Relaxed structures: BiSbS3

In a sheet of BiSbS3, a fraction x of the Sb atoms was replaced by Ga. Every composition used one cell of 10 atoms with 2 of these sites, and the atoms and the in-plane lattice relaxed.

A sheet of Bi2GaSbS6, relaxed in PBEsol (doubtful):
10
Lattice="3.7889 0 0 0 6.8078 0 0 0 19.5083" pbc="T T F"
S 2.842 2.973 6.448
S 0.947 6.228 6.519
Sb 0.947 4.024 7.883
Bi 2.842 0.606 8.038
S 2.842 5.169 9.678
S 0.947 1.841 9.977
Bi 0.947 6.221 11.514
Ga 2.842 2.597 11.771
S 0.947 3.715 12.699
S 2.842 0.665 13.015

A sheet of BiGaS3, unstable to distortion according to a learned potential, relaxed in PBEsol (doubtful):
10
Lattice="3.622 0 0 0 6.6247 0 0 0 19.4376" pbc="T T F"
S 0.906 6.37 6.414
S 2.717 3.176 6.541
Ga 0.906 4.339 7.559
Bi 2.717 0.851 8.028
S 2.717 4.881 9.274
S 0.906 1.744 10.163
Bi 0.906 5.773 11.41
Ga 2.717 2.286 11.879
S 0.906 3.449 12.896
S 2.717 0.254 13.024
